Relaxed structures: SrIrZn2

Biaxial strain was applied to SrIrZn2 in the (0001) plane. Positive strain is tensile. Indices refer to the conventional cell of the ordered crystal (R3m). The atoms and the rest of the lattice relaxed, so that the only stress is the imposed one.

SrIrZn2 (R3m), relaxed in SG4 (VASP):
{"group": "R3m", "cell": {"a": 4.343, "c": 15.971}, "sites": [["Ir", "3a", 0, 0, 0.1917], ["Sr", "3a", 0, 0, 0.0004], ["Zn", "3a", 0, 0, 0.5212], ["Zn", "3a", 0, 0, 0.8121]]}

SrIrZn2 (R3m), relaxed in HSE06 (our DFT code):
{"group": "R3m", "cell": {"a": 4.381, "c": 16.273}, "sites": [["Ir", "3a", 0, 0, 0.1902], ["Sr", "3a", 0, 0, 0.0002], ["Zn", "3a", 0, 0, 0.5227], ["Zn", "3a", 0, 0, 0.8124]]}

SrIrZn2 (R3m), relaxed in HSE12s (our DFT code):
{"group": "R3m", "cell": {"a": 4.385, "c": 16.27}, "sites": [["Ir", "3a", 0, 0, 0.1901], ["Sr", "3a", 0, 0, 0.0003], ["Zn", "3a", 0, 0, 0.5227], ["Zn", "3a", 0, 0, 0.8124]]}

SrIrZn2 (R3m), -1.5% biaxial strain in the (0001) plane, relaxed in r2SCAN (our DFT code):
{"group": "R3m", "cell": {"a": 4.291, "c": 16.273}, "sites": [["Ir", "3a", 0, 0, 0.1914], ["Sr", "3a", 0, 0, 0.9996], ["Zn", "3a", 0, 0, 0.5234], ["Zn", "3a", 0, 0, 0.8111]]}

SrIrZn2 (R3m), -1.5% biaxial strain in the (0001) plane, relaxed in PBEsol (our DFT code):
{"group": "R3m", "cell": {"a": 4.27, "c": 16.048}, "sites": [["Ir", "3a", 0, 0, 0.1925], ["Sr", "3a", 0, 0, 0.9997], ["Zn", "3a", 0, 0, 0.5234], ["Zn", "3a", 0, 0, 0.8099]]}

SrIrZn2 (R3m), -1.5% biaxial strain in the (0001) plane, relaxed in SG4 (VASP):
{"group": "R3m", "cell": {"a": 4.278, "c": 16.084}, "sites": [["Ir", "3a", 0, 0, 0.193], ["Sr", "3a", 0, 0, 0.9999], ["Zn", "3a", 0, 0, 0.5223], ["Zn", "3a", 0, 0, 0.8103]]}

SrIrZn2 (R3m), -1.5% biaxial strain in the (0001) plane, relaxed in HSE06 (our DFT code):
{"group": "R3m", "cell": {"a": 4.315, "c": 16.39}, "sites": [["Ir", "3a", 0, 0, 0.1912], ["Sr", "3a", 0, 0, 0.9994], ["Zn", "3a", 0, 0, 0.5241], ["Zn", "3a", 0, 0, 0.8108]]}

SrIrZn2 (R3m), -1.5% biaxial strain in the (0001) plane, relaxed in HSE12s (our DFT code):
{"group": "R3m", "cell": {"a": 4.319, "c": 16.387}, "sites": [["Ir", "3a", 0, 0, 0.8089], ["Sr", "3a", 0, 0, 0.0005], ["Zn", "3a", 0, 0, 0.1891], ["Zn", "3a", 0, 0, 0.4759]]}

SrIrZn2 (R3m), -3% biaxial strain in the (0001) plane, relaxed in r2SCAN (our DFT code):
{"group": "R3m", "cell": {"a": 4.226, "c": 16.441}, "sites": [["Ir", "3a", 0, 0, 0.8072], ["Sr", "3a", 0, 0, 0.0009], ["Zn", "3a", 0, 0, 0.1915], ["Zn", "3a", 0, 0, 0.475]]}

SrIrZn2 (R3m), -3% biaxial strain in the (0001) plane, relaxed in PBEsol (our DFT code):
{"group": "R3m", "cell": {"a": 4.205, "c": 16.211}, "sites": [["Ir", "3a", 0, 0, 0.194], ["Sr", "3a", 0, 0, 0.9992], ["Zn", "3a", 0, 0, 0.5248], ["Zn", "3a", 0, 0, 0.8075]]}

SrIrZn2 (R3m), -3% biaxial strain in the (0001) plane, relaxed in SG4 (VASP):
{"group": "R3m", "cell": {"a": 4.213, "c": 16.239}, "sites": [["Ir", "3a", 0, 0, 0.1945], ["Sr", "3a", 0, 0, 0.9995], ["Zn", "3a", 0, 0, 0.5236], ["Zn", "3a", 0, 0, 0.808]]}

SrIrZn2 (R3m), -3% biaxial strain in the (0001) plane, relaxed in HSE06 (our DFT code):
{"group": "R3m", "cell": {"a": 4.25, "c": 16.542}, "sites": [["Ir", "3a", 0, 0, 0.8078], ["Sr", "3a", 0, 0, 0.0014], ["Zn", "3a", 0, 0, 0.1913], ["Zn", "3a", 0, 0, 0.4739]]}

SrIrZn2 (R3m), -3% biaxial strain in the (0001) plane, relaxed in HSE12s (our DFT code):
{"group": "R3m", "cell": {"a": 4.254, "c": 16.537}, "sites": [["Ir", "3a", 0, 0, 0.1921], ["Sr", "3a", 0, 0, 0.9987], ["Zn", "3a", 0, 0, 0.5259], ["Zn", "3a", 0, 0, 0.8088]]}

SrIrZn2 (R3m), -4.5% biaxial strain in the (0001) plane, relaxed in r2SCAN (our DFT code):
{"group": "R3m", "cell": {"a": 4.16, "c": 16.676}, "sites": [["Ir", "3a", 0, 0, 0.8054], ["Sr", "3a", 0, 0, 0.0013], ["Zn", "3a", 0, 0, 0.1944], ["Zn", "3a", 0, 0, 0.4734]]}

SrIrZn2 (R3m), -4.5% biaxial strain in the (0001) plane, relaxed in PBEsol (our DFT code):
{"group": "R3m", "cell": {"a": 4.14, "c": 16.42}, "sites": [["Ir", "3a", 0, 0, 0.1964], ["Sr", "3a", 0, 0, 0.999], ["Zn", "3a", 0, 0, 0.5251], ["Zn", "3a", 0, 0, 0.8051]]}

SrIrZn2 (R3m), -4.5% biaxial strain in the (0001) plane, relaxed in SG4 (VASP):
{"group": "R3m", "cell": {"a": 4.148, "c": 16.426}, "sites": [["Ir", "3a", 0, 0, 0.8014], ["Sr", "3a", 0, 0, 0.0001], ["Zn", "3a", 0, 0, 0.1934], ["Zn", "3a", 0, 0, 0.4795]]}

SrIrZn2 (R3m), -4.5% biaxial strain in the (0001) plane, relaxed in HSE06 (our DFT code):
{"group": "R3m", "cell": {"a": 4.184, "c": 16.813}, "sites": [["Ir", "3a", 0, 0, 0.1929], ["Sr", "3a", 0, 0, 0.9979], ["Zn", "3a", 0, 0, 0.5294], ["Zn", "3a", 0, 0, 0.8054]]}

SrIrZn2 (R3m), -4.5% biaxial strain in the (0001) plane, relaxed in HSE12s (our DFT code):
{"group": "R3m", "cell": {"a": 4.188, "c": 16.803}, "sites": [["Ir", "3a", 0, 0, 0.193], ["Sr", "3a", 0, 0, 0.9978], ["Zn", "3a", 0, 0, 0.5289], ["Zn", "3a", 0, 0, 0.8057]]}

SrIrZn2 (R3m), -4.5% biaxial strain in the (0001) plane, other dimensions held, relaxed in r2SCAN (our DFT code):
{"group": "R3m", "cell": {"a": 4.16, "c": 16.154}, "sites": [["Ir", "3a", 0, 0, 0.8037], ["Sr", "3a", 0, 0, 0.9999], ["Zn", "3a", 0, 0, 0.194], ["Zn", "3a", 0, 0, 0.4769]]}

SrIrZn2 (R3m), -4.5% biaxial strain in the (0001) plane, other dimensions held, relaxed in PBEsol (our DFT code):
{"group": "R3m", "cell": {"a": 4.14, "c": 15.926}, "sites": [["Ir", "3a", 0, 0, 0.1991], ["Sr", "3a", 0, 0, 0.0007], ["Zn", "3a", 0, 0, 0.5199], ["Zn", "3a", 0, 0, 0.8058]]}

SrIrZn2 (R3m), -4.5% biaxial strain in the (0001) plane, other dimensions held, relaxed in SG4 (VASP):
{"group": "R3m", "cell": {"a": 4.148, "c": 15.972}, "sites": [["Ir", "3a", 0, 0, 0.8001], ["Sr", "3a", 0, 0, 0.9989], ["Zn", "3a", 0, 0, 0.1934], ["Zn", "3a", 0, 0, 0.4822]]}

SrIrZn2 (R3m), -4.5% biaxial strain in the (0001) plane, other dimensions held, relaxed in HSE06 (our DFT code):
{"group": "R3m", "cell": {"a": 4.184, "c": 16.276}, "sites": [["Ir", "3a", 0, 0, 0.1943], ["Sr", "3a", 0, 0, 0.9991], ["Zn", "3a", 0, 0, 0.5265], ["Zn", "3a", 0, 0, 0.8057]]}

SrIrZn2 (R3m), -4.5% biaxial strain in the (0001) plane, other dimensions held, relaxed in HSE12s (our DFT code):
{"group": "R3m", "cell": {"a": 4.188, "c": 16.272}, "sites": [["Ir", "3a", 0, 0, 0.1942], ["Sr", "3a", 0, 0, 0.9991], ["Zn", "3a", 0, 0, 0.5264], ["Zn", "3a", 0, 0, 0.8059]]}
